Sc2Os2O7 (Fd-3m)

This crystal was modelled from Bi2Os2O7 (Fd-3m) by replacing Bi by Sc.

r2SCAN: meta-GGA DFT (VASP), gave the structure
PBEsol: plane-wave DFT (VASP), relaxed for itself
SevenNet-0: machine-learned potential, relaxed for itself

Computing times, on virtual CPUs of a shared Intel Xeon server
Method | k-points | One run
r2SCAN (VASP) | 6×6×6 | 19 min on 16 CPUs
PBEsol (VASP) | 6×6×6 | 3.4 min on 8 CPUs
SCAN (VASP) | 6×6×6 | 29 min on 8 CPUs
HSE06 (VASP) | 3×3×3 | 38 min on 16 CPUs
SevenNet-0 | n/a | under 1 s on 1 CPU
One run is the wall time to compute the 22-atom cell from scratch, at fixed geometry with those k-points, plus any analysis of its bands, orbitals and charges, which differs between methods.

r2SCAN tends to overstate a metal's moments. r2SCAN often misses the gap of magnetic compounds like this one. The density of states is a broadened average over interpolated bands, and can be 20% or more from the value at the Fermi level itself. Bulk Sc2Os2O7 was computed with parallel spins. At its relaxed geometry under PBEsol, one antiparallel start ends within 15 meV per magnetic atom, so the true order is left open. That test may not hold for r2SCAN, which finds much larger moments.

The crystal is cubic, Fd-3m (No. 227, origin choice 1), with a = 9.908 Å. Its sites are O 48f (0, 0, 0.223), 8b (0, 0, 1/2); Os 16c (0.125, 0.125, 0.125); Sc 16d (0.125, 0.125, 0.625).

At 0 K, SevenNet-0 finds no imaginary vibration at the zone centre.

Formation energy (eV/atom): r2SCAN gives −2.233, SevenNet-0 gives −2.039
Spin moment per atom (μB): r2SCAN gives 0.36, PBEsol gives 0.10
Volume per atom (Å³): r2SCAN gives 11.05, SevenNet-0 gives 11.25
Bulk modulus (GPa): SevenNet-0 gives 207
Density of states within 0.4 eV of E_F (states/eV per atom): r2SCAN gives 0.22, PBEsol gives 0.62

It has no band gap in r2SCAN, and the states at the Fermi level are mainly Os d.